Relaxed structures: ZrTa3Si2

Biaxial strain was applied to ZrTa3Si2 in the (001) plane. Positive strain is tensile. Indices refer to the conventional cell of the ordered crystal (Pmc21). On the tetragonal axes of the simpler crystal in which Zr and Ta aren't told apart, (001) is of the type {100}. The atoms and the rest of the lattice relaxed, so that the only stress is the imposed one.

ZrTa3Si2 (Pmc21), -1.5% biaxial strain in the (001) plane, relaxed in PBE (VASP):
{"group": "Pmc2_1", "cell": {"a": 5.072, "b": 6.189, "c": 6.363}, "sites": [["Si", "4c", 0.2452, 0.2541, 0.9985], ["Ta", "2a", 0, 0.0917, 0.66], ["Ta", "2a", 0, 0.4106, 0.3339], ["Ta", "2b", 0.5, 0.4132, 0.6684], ["Zr", "2b", 0.5, 0.0934, 0.3405]]}

ZrTa3Si2 (Pmc21), +1.5% biaxial strain in the (001) plane, relaxed in PBE (VASP):
{"group": "Pmc2_1", "cell": {"a": 5.226, "b": 6.377, "c": 6.212}, "sites": [["Si", "4c", 0.2435, 0.254, 0.9978], ["Ta", "2a", 0, 0.0881, 0.6574], ["Ta", "2a", 0, 0.4133, 0.3378], ["Ta", "2b", 0.5, 0.4186, 0.6657], ["Zr", "2b", 0.5, 0.0911, 0.3435]]}

ZrTa3Si2 (Pmc21), +3% biaxial strain in the (001) plane, relaxed in PBE (VASP):
{"group": "Pmc2_1", "cell": {"a": 5.303, "b": 6.471, "c": 6.139}, "sites": [["Si", "4c", 0.2425, 0.2539, 0.9974], ["Ta", "2a", 0, 0.0861, 0.656], ["Ta", "2a", 0, 0.4147, 0.3397], ["Ta", "2b", 0.5, 0.4217, 0.6644], ["Zr", "2b", 0.5, 0.0903, 0.3452]]}

ZrTa3Si2 (Pmc21), +3% biaxial strain in the (001) plane, other dimensions held, relaxed in PBE (VASP):
{"group": "Pmc2_1", "cell": {"a": 5.303, "b": 6.471, "c": 6.285}, "sites": [["Si", "4c", 0.2426, 0.2543, 0.9977], ["Ta", "2a", 0, 0.0881, 0.6569], ["Ta", "2a", 0, 0.4135, 0.3376], ["Ta", "2b", 0.5, 0.4199, 0.6666], ["Zr", "2b", 0.5, 0.0908, 0.3434]]}
